Relaxed structures: CaF2

In CaF2, one Ca atom in 8 was replaced by Na, Ag or La. All runs used one cell of 24 atoms, in which the atoms and the lattice relaxed.

Na substituting for Ca in CaF2 (Fm-3m), 1 in 8, spin-polarized, relaxed in PBE (GPAW):
{"group": "Fm-3m", "cell": {"a": 11.059}, "sites": [["Ca", "4b", 0, 0, 0.5], ["Ca", "24d", 0, 0.25, 0.25], ["F", "32f", 0.1237, 0.1237, 0.3762], ["F", "32f", 0.1293, 0.1293, 0.1293], ["Na", "4a", 0, 0, 0]]}

Ag substituting for Ca in CaF2 (Fm-3m), 1 in 8, spin-polarized, relaxed in PBE (GPAW):
{"group": "R-3m", "cell": {"a": 7.896, "c": 18.731}, "sites": [["Ag", "3b", 0, 0, 0.5], ["Ca", "3a", 0, 0, 0], ["Ca", "9d", 0, 0.5, 0.5], ["Ca", "9e", 0, 0.5, 0], ["F", "6c", 0, 0, 0.1216], ["F", "6c", 0, 0, 0.386], ["F", "18h", 0.008, 0.504, 0.3712], ["F", "18h", 0.0145, 0.5073, 0.8747]]}

La substituting for Ca in CaF2 (Fm-3m), 1 in 8, spin-polarized, relaxed in PBE (GPAW):
{"group": "Fm-3m", "cell": {"a": 11.169}, "sites": [["Ca", "4b", 0, 0, 0.5], ["Ca", "24d", 0, 0.25, 0.25], ["F", "32f", 0.125, 0.125, 0.375], ["F", "32f", 0.1293, 0.1293, 0.1293], ["La", "4a", 0, 0, 0]]}
